Relaxed structures: Ta4Au

In Ta4Au, every Ta atom was replaced by V or Nb. Each began in the structure of Ta4Au, and the atoms and the lattice relaxed within its symmetry.

Ta4Au (I4/m), relaxed in SOGGA11 (VASP):
{"group": "I4/m", "cell": {"a": 7.197, "c": 3.537}, "sites": [["Au", "2a", 0, 0, 0], ["Ta", "8h", 0.1019, 0.6938, 0.5]]}

Ta4Au (I4/m), relaxed in r2SCAN+SOC (our DFT code):
{"group": "I4/m", "cell": {"a": 7.13, "c": 3.502}, "sites": [["Au", "2a", 0, 0, 0], ["Ta", "8h", 0.1025, 0.6941, 0.5]]}

Ta4Au (I4/m), relaxed in LDA (SIESTA):
{"group": "I4/m", "cell": {"a": 7.051, "c": 3.425}, "sites": [["Au", "2a", 0, 0, 0], ["Ta", "8h", 0.103, 0.693, 0.5]]}

V4Au (I4/m), relaxed in PBEsol (our DFT code):
{"group": "I4/m", "cell": {"a": 6.611, "c": 3.126}, "sites": [["Au", "2a", 0, 0, 0], ["V", "8h", 0.107, 0.6833, 0.5]]}

V4Au (I4/m), relaxed in SOGGA11 (VASP):
{"group": "I4/m", "cell": {"a": 6.722, "c": 3.251}, "sites": [["Au", "2a", 0, 0, 0], ["V", "8h", 0.1066, 0.6873, 0.5]]}

V4Au (I4/m), relaxed in r2SCAN+SOC (our DFT code):
{"group": "I4/m", "cell": {"a": 6.641, "c": 3.153}, "sites": [["Au", "2a", 0, 0, 0], ["V", "8h", 0.1066, 0.6842, 0.5]]}

V4Au (I4/m), relaxed in HSE06 (our DFT code):
{"group": "I4/m", "cell": {"a": 6.64, "c": 3.129}, "sites": [["Au", "2a", 0, 0, 0], ["V", "8h", 0.1062, 0.6816, 0.5]]}

V4Au (I4/m), relaxed in LDA (SIESTA):
{"group": "I4/m", "cell": {"a": 6.57, "c": 3.09}, "sites": [["Au", "2a", 0, 0, 0], ["V", "8h", 0.1073, 0.6824, 0.5]]}

Nb4Au (I4/m), relaxed in PBEsol (our DFT code):
{"group": "I4/m", "cell": {"a": 7.122, "c": 3.439}, "sites": [["Au", "2a", 0, 0, 0], ["Nb", "8h", 0.1066, 0.692, 0.5]]}

Nb4Au (I4/m), relaxed in SOGGA11 (VASP):
{"group": "I4/m", "cell": {"a": 7.171, "c": 3.45}, "sites": [["Au", "2a", 0, 0, 0], ["Nb", "8h", 0.1063, 0.6904, 0.5]]}

Nb4Au (I4/m), relaxed in r2SCAN+SOC (our DFT code):
{"group": "I4/m", "cell": {"a": 7.17, "c": 3.476}, "sites": [["Au", "2a", 0, 0, 0], ["Nb", "8h", 0.1058, 0.6924, 0.5]]}

Nb4Au (I4/m), relaxed in HSE06 (our DFT code):
{"group": "I4/m", "cell": {"a": 7.176, "c": 3.454}, "sites": [["Au", "2a", 0, 0, 0], ["Nb", "8h", 0.1045, 0.6907, 0.5]]}

Nb4Au (I4/m), relaxed in LDA (SIESTA):
{"group": "I4/m", "cell": {"a": 7.095, "c": 3.404}, "sites": [["Au", "2a", 0, 0, 0], ["Nb", "8h", 0.1068, 0.692, 0.5]]}

V4Au (I4/m), held on the lattice of Ta4Au, relaxed in r2SCAN (our DFT code):
{"group": "I4/m", "cell": {"a": 7.152, "c": 3.491}, "sites": [["Au", "2a", 0, 0, 0], ["V", "8h", 0.0937, 0.6739, 0.5]]}

V4Au (I4/m), held on the lattice of Ta4Au, relaxed in PBEsol (our DFT code):
{"group": "I4/m", "cell": {"a": 7.104, "c": 3.472}, "sites": [["Au", "2a", 0, 0, 0], ["V", "8h", 0.0934, 0.6743, 0.5]]}

V4Au (I4/m), held on the lattice of Ta4Au, relaxed in SOGGA11 (VASP):
{"group": "I4/m", "cell": {"a": 7.197, "c": 3.536}, "sites": [["Au", "2a", 0, 0, 0], ["V", "8h", 0.0955, 0.6796, 0.5]]}

V4Au (I4/m), held on the lattice of Ta4Au, relaxed in r2SCAN+SOC (our DFT code):
{"group": "I4/m", "cell": {"a": 7.13, "c": 3.501}, "sites": [["Au", "2a", 0, 0, 0], ["V", "8h", 0.0948, 0.6752, 0.5]]}

V4Au (I4/m), held on the lattice of Ta4Au, relaxed in HSE06 (our DFT code):
{"group": "I4/m", "cell": {"a": 7.172, "c": 3.481}, "sites": [["Au", "2a", 0, 0, 0], ["V", "8h", 0.0911, 0.6667, 0.5]]}

V4Au (I4/m), held on the lattice of Ta4Au, relaxed in LDA (SIESTA):
{"group": "I4/m", "cell": {"a": 7.051, "c": 3.425}, "sites": [["Au", "2a", 0, 0, 0], ["V", "8h", 0.0938, 0.6744, 0.5]]}
